Relaxed structures: Sr2YAgSe4

In Sr2YAgSe4, every Se atom was replaced by S or Te. Each began in the structure of Sr2YAgSe4, and the atoms and the lattice relaxed within its symmetry.

Sr2YAgSe4 (P2/m), relaxed in r2SCAN+SOC (our DFT code):
{"group": "P2/m", "cell": {"a": 7.333, "b": 4.276, "c": 7.41, "beta": 109.8}, "sites": [["Ag", "1a", 0, 0, 0], ["Se", "2m", 0.2319, 0, 0.7354], ["Se", "2n", 0.2279, 0.5, 0.2502], ["Sr", "1e", 0.5, 0.5, 0], ["Sr", "1g", 0.5, 0, 0.5], ["Y", "1f", 0, 0.5, 0.5]]}

Sr2YAgSe4 (P2/m), relaxed in optB88-vdW (CP2K):
{"group": "P2/m", "cell": {"a": 7.334, "b": 4.285, "c": 7.444, "beta": 109.98}, "sites": [["Ag", "1a", 0, 0, 0], ["Se", "2m", 0.2328, 0, 0.7349], ["Se", "2n", 0.2277, 0.5, 0.2502], ["Sr", "1e", 0.5, 0.5, 0], ["Sr", "1g", 0.5, 0, 0.5], ["Y", "1f", 0, 0.5, 0.5]]}

Sr2YAgS4 (P2/m), relaxed in PBEsol (our DFT code):
{"group": "P2/m", "cell": {"a": 6.967, "b": 4.065, "c": 7.034, "beta": 110.23}, "sites": [["Ag", "1a", 0, 0, 0], ["S", "2m", 0.2326, 0, 0.7333], ["S", "2n", 0.2261, 0.5, 0.2495], ["Sr", "1e", 0.5, 0.5, 0], ["Sr", "1g", 0.5, 0, 0.5], ["Y", "1f", 0, 0.5, 0.5]]}

Sr2YAgS4 (P2/m), relaxed in r2SCAN+SOC (our DFT code):
{"group": "P2/m", "cell": {"a": 7.058, "b": 4.12, "c": 7.12, "beta": 109.73}, "sites": [["Ag", "1a", 0, 0, 0], ["S", "2m", 0.2318, 0, 0.7333], ["S", "2n", 0.2301, 0.5, 0.254], ["Sr", "1e", 0.5, 0.5, 0], ["Sr", "1g", 0.5, 0, 0.5], ["Y", "1f", 0, 0.5, 0.5]]}

Sr2YAgS4 (P2/m), relaxed in optB88-vdW (CP2K):
{"group": "P2/m", "cell": {"a": 7.047, "b": 4.122, "c": 7.139, "beta": 109.94}, "sites": [["Ag", "1a", 0, 0, 0], ["S", "2m", 0.2327, 0, 0.7322], ["S", "2n", 0.2299, 0.5, 0.2544], ["Sr", "1e", 0.5, 0.5, 0], ["Sr", "1g", 0.5, 0, 0.5], ["Y", "1f", 0, 0.5, 0.5]]}

Sr2YAgTe4 (P2/m), unstable to distortion according to a learned potential, relaxed in PBEsol (our DFT code):
{"group": "P2/m", "cell": {"a": 7.724, "b": 4.476, "c": 7.817, "beta": 110.2}, "sites": [["Ag", "1a", 0, 0, 0], ["Sr", "1e", 0.5, 0.5, 0], ["Sr", "1g", 0.5, 0, 0.5], ["Te", "2m", 0.2309, 0, 0.7395], ["Te", "2n", 0.2181, 0.5, 0.2379], ["Y", "1f", 0, 0.5, 0.5]]}

Sr2YAgTe4 (P2/m), unstable to distortion according to a learned potential, relaxed in r2SCAN+SOC (our DFT code):
{"group": "P2/m", "cell": {"a": 7.854, "b": 4.552, "c": 7.919, "beta": 109.83}, "sites": [["Ag", "1a", 0, 0, 0], ["Sr", "1e", 0.5, 0.5, 0], ["Sr", "1g", 0.5, 0, 0.5], ["Te", "2m", 0.2311, 0, 0.7387], ["Te", "2n", 0.2234, 0.5, 0.2433], ["Y", "1f", 0, 0.5, 0.5]]}

Sr2YAgTe4 (P2/m), unstable to distortion according to a learned potential, relaxed in optB88-vdW (CP2K):
{"group": "P2/m", "cell": {"a": 7.856, "b": 4.56, "c": 7.95, "beta": 109.92}, "sites": [["Ag", "1a", 0, 0, 0], ["Sr", "1e", 0.5, 0.5, 0], ["Sr", "1g", 0.5, 0, 0.5], ["Te", "2m", 0.2316, 0, 0.7379], ["Te", "2n", 0.2236, 0.5, 0.2438], ["Y", "1f", 0, 0.5, 0.5]]}

Sr2YAgS4 (P2/m), held on the lattice of Sr2YAgSe4, relaxed in r2SCAN (our DFT code):
{"group": "P2/m", "cell": {"a": 7.332, "b": 4.276, "c": 7.411, "beta": 109.81}, "sites": [["Ag", "1a", 0, 0, 0], ["S", "2m", 0.2319, 0, 0.7289], ["S", "2n", 0.2303, 0.5, 0.2618], ["Sr", "1e", 0.5, 0.5, 0], ["Sr", "1g", 0.5, 0, 0.5], ["Y", "1f", 0, 0.5, 0.5]]}

Sr2YAgS4 (P2/m), held on the lattice of Sr2YAgSe4, relaxed in PBEsol (our DFT code):
{"group": "P2/m", "cell": {"a": 7.231, "b": 4.219, "c": 7.328, "beta": 110.28}, "sites": [["Ag", "1a", 0, 0, 0], ["S", "2m", 0.2327, 0, 0.7281], ["S", "2n", 0.2254, 0.5, 0.2562], ["Sr", "1e", 0.5, 0.5, 0], ["Sr", "1g", 0.5, 0, 0.5], ["Y", "1f", 0, 0.5, 0.5]]}

Sr2YAgS4 (P2/m), held on the lattice of Sr2YAgSe4, relaxed in r2SCAN+SOC (our DFT code):
{"group": "P2/m", "cell": {"a": 7.333, "b": 4.276, "c": 7.41, "beta": 109.8}, "sites": [["Ag", "1a", 0, 0, 0], ["S", "2m", 0.2318, 0, 0.7289], ["S", "2n", 0.2302, 0.5, 0.2617], ["Sr", "1e", 0.5, 0.5, 0], ["Sr", "1g", 0.5, 0, 0.5], ["Y", "1f", 0, 0.5, 0.5]]}

Sr2YAgS4 (P2/m), held on the lattice of Sr2YAgSe4, relaxed in optB88-vdW (CP2K):
{"group": "P2/m", "cell": {"a": 7.334, "b": 4.285, "c": 7.444, "beta": 109.98}, "sites": [["Ag", "1a", 0, 0, 0], ["S", "2m", 0.2329, 0, 0.7275], ["S", "2n", 0.23, 0.5, 0.2625], ["Sr", "1e", 0.5, 0.5, 0], ["Sr", "1g", 0.5, 0, 0.5], ["Y", "1f", 0, 0.5, 0.5]]}
